Crystal record: Pb4Sn2Nb2O13 (Imm2)

This crystal was derived from Pb4Hf2Sb2O13 (Imm2) by replacing Hf by Sn, then replacing Sb by P, then replacing P by Nb.

The geometry is from PBEsol (VASP, 520 eV cutoff) under symmetry constraints. Single-point runs followed with the hybrid HSE06@PBE (GPAW). Values from the machine-learned potential MACE-MPA-0 follow a separate relaxation.

Computing times, on virtual CPUs of a shared server
Method | k-points | One run
PBEsol (VASP) | 4×4×4 | not given
revTPSS (VASP) | 4×4×4 | not given
HSE06@PBE (GPAW) | 2×2×2 | 4.8 min on 6 CPUs
MACE-MPA-0 | n/a | under 1 s on 1 CPU
One run is the wall time to compute the 21-atom cell from scratch, at fixed geometry with those k-points, plus any analysis of its bands, orbitals and charges, which differs between methods.

A machine-learned potential finds that this structure, once disturbed, distorts and gains at least 5 meV per atom. Spin-orbit coupling is left out of the properties listed below, though the crystal holds Pb.

The crystal is orthorhombic (Imm2). Its primitive cell in extended XYZ format, in Å:
21
Lattice="-3.764 3.7267 5.3134 3.764 -3.7267 5.3134 3.764 3.7267 -5.3134" pbc="T T T"
O 0 0 0.884
O 0 0 7.223
O -2.255 2.295 3.952
O 6.019 1.432 -1.361
O 1.509 1.432 -1.361
O 2.255 2.295 3.952
O 3.764 0 4.481
O 0 3.727 3.243
O 2.239 1.424 6.639
O 1.525 2.302 1.326
O 2.239 -1.424 6.639
O 1.525 5.151 1.326
O 0 0 4.057
Nb -1.872 3.727 2.648
Nb 1.872 3.727 2.648
Sn 0 5.594 0.001
Sn 0 1.859 0.001
Pb 3.764 1.877 0.078
Pb 0 1.849 5.391
Pb 1.885 0 2.677
Pb 1.879 3.727 -2.637

Method | Band gap (eV) | Formation energy (eV/atom) | Volume per atom (Å³) | Harmonic-mean electron mass (m_e)
PBEsol | 1.41 | −1.946 | 14.20 | 0.347
HSE06@PBE | 2.46 | n/a | n/a | n/a
MACE-MPA-0 | n/a | −1.966 | 14.95 | n/a

In PBEsol the gap is indirect; the valence edge is mainly O p and Pb s.

At 0 K, MACE-MPA-0 finds it unstable, with imaginary vibration at the zone centre (down to 66i cm⁻¹).